Relaxed structures: PtPd6Cd

In PtPd6Cd, a fraction x of the Cd atoms was replaced by Ag. Every composition used one cell of 16 atoms with 2 of these sites, and the atoms and the lattice relaxed.

Pt2Pd12CdAg (I4/mmm), relaxed in PBEsol (VASP):
{"group": "I4/mmm", "cell": {"a": 5.505, "c": 15.763}, "sites": [["Ag", "2b", 0, 0, 0.5], ["Cd", "2a", 0, 0, 0], ["Pd", "4c", 0, 0.5, 0], ["Pd", "4d", 0, 0.5, 0.25], ["Pd", "16m", 0.2491, 0.2491, 0.3729], ["Pt", "4e", 0, 0, 0.2491]]}
